Relaxed structures: HfTiN

A uniaxial stress strained HfTiN along [100]. Positive strain is tensile. Indices refer to the conventional cell of the ordered crystal (Cmmm). The atoms and the rest of the lattice relaxed, so that the only stress is the imposed one.

HfTiN (Cmmm), -0.5% uniaxial strain along [100], relaxed in r2SCAN (VASP):
{"group": "Cmmm", "cell": {"a": 6.986, "b": 7.507, "c": 3.144}, "sites": [["Hf", "4i", 0, 0.2915, 0], ["N", "2a", 0, 0, 0], ["N", "2c", 0, 0.5, 0.5], ["Ti", "4h", 0.1989, 0, 0.5]]}

HfTiN (Cmmm), -0.5% uniaxial strain along [100], relaxed in PBEsol (VASP):
{"group": "Cmmm", "cell": {"a": 6.922, "b": 7.481, "c": 3.122}, "sites": [["Hf", "4i", 0, 0.2916, 0], ["N", "2a", 0, 0, 0], ["N", "2c", 0, 0.5, 0.5], ["Ti", "4h", 0.199, 0, 0.5]]}

HfTiN (Cmmm), -0.5% uniaxial strain along [100], relaxed in optB88-vdW (CP2K):
{"group": "Cmmm", "cell": {"a": 6.99, "b": 7.529, "c": 3.148}, "sites": [["Hf", "4i", 0, 0.2909, 0], ["N", "2a", 0, 0, 0], ["N", "2c", 0, 0.5, 0.5], ["Ti", "4h", 0.1989, 0, 0.5]]}

HfTiN (Cmmm), -1% uniaxial strain along [100], relaxed in r2SCAN (VASP):
{"group": "Cmmm", "cell": {"a": 6.951, "b": 7.515, "c": 3.147}, "sites": [["Hf", "4i", 0, 0.2912, 0], ["N", "2a", 0, 0, 0], ["N", "2c", 0, 0.5, 0.5], ["Ti", "4h", 0.199, 0, 0.5]]}

HfTiN (Cmmm), -1% uniaxial strain along [100], relaxed in PBEsol (VASP):
{"group": "Cmmm", "cell": {"a": 6.887, "b": 7.488, "c": 3.125}, "sites": [["Hf", "4i", 0, 0.2914, 0], ["N", "2a", 0, 0, 0], ["N", "2c", 0, 0.5, 0.5], ["Ti", "4h", 0.199, 0, 0.5]]}

HfTiN (Cmmm), -1% uniaxial strain along [100], relaxed in optB88-vdW (CP2K):
{"group": "Cmmm", "cell": {"a": 6.955, "b": 7.537, "c": 3.151}, "sites": [["Hf", "4i", 0, 0.2907, 0], ["N", "2a", 0, 0, 0], ["N", "2c", 0, 0.5, 0.5], ["Ti", "4h", 0.1989, 0, 0.5]]}

HfTiN (Cmmm), -1.5% uniaxial strain along [100], relaxed in r2SCAN (VASP):
{"group": "Cmmm", "cell": {"a": 6.916, "b": 7.523, "c": 3.15}, "sites": [["Hf", "4i", 0, 0.291, 0], ["N", "2a", 0, 0, 0], ["N", "2c", 0, 0.5, 0.5], ["Ti", "4h", 0.199, 0, 0.5]]}

HfTiN (Cmmm), -1.5% uniaxial strain along [100], relaxed in PBEsol (VASP):
{"group": "Cmmm", "cell": {"a": 6.852, "b": 7.495, "c": 3.128}, "sites": [["Hf", "4i", 0, 0.2912, 0], ["N", "2a", 0, 0, 0], ["N", "2c", 0, 0.5, 0.5], ["Ti", "4h", 0.199, 0, 0.5]]}

HfTiN (Cmmm), -1.5% uniaxial strain along [100], relaxed in optB88-vdW (CP2K):
{"group": "Cmmm", "cell": {"a": 6.92, "b": 7.545, "c": 3.154}, "sites": [["Hf", "4i", 0, 0.2905, 0], ["N", "2a", 0, 0, 0], ["N", "2c", 0, 0.5, 0.5], ["Ti", "4h", 0.1989, 0, 0.5]]}

HfTiN (Cmmm), -1.5% uniaxial strain along [100], other dimensions held, relaxed in r2SCAN (VASP):
{"group": "Cmmm", "cell": {"a": 6.916, "b": 7.499, "c": 3.142}, "sites": [["Hf", "4i", 0, 0.2911, 0], ["N", "2a", 0, 0, 0], ["N", "2c", 0, 0.5, 0.5], ["Ti", "4h", 0.1991, 0, 0.5]]}

HfTiN (Cmmm), -1.5% uniaxial strain along [100], other dimensions held, relaxed in PBEsol (VASP):
{"group": "Cmmm", "cell": {"a": 6.852, "b": 7.474, "c": 3.119}, "sites": [["Hf", "4i", 0, 0.2913, 0], ["N", "2a", 0, 0, 0], ["N", "2c", 0, 0.5, 0.5], ["Ti", "4h", 0.1991, 0, 0.5]]}

HfTiN (Cmmm), -1.5% uniaxial strain along [100], other dimensions held, relaxed in optB88-vdW (CP2K):
{"group": "Cmmm", "cell": {"a": 6.92, "b": 7.521, "c": 3.145}, "sites": [["Hf", "4i", 0, 0.2906, 0], ["N", "2a", 0, 0, 0], ["N", "2c", 0, 0.5, 0.5], ["Ti", "4h", 0.1991, 0, 0.5]]}
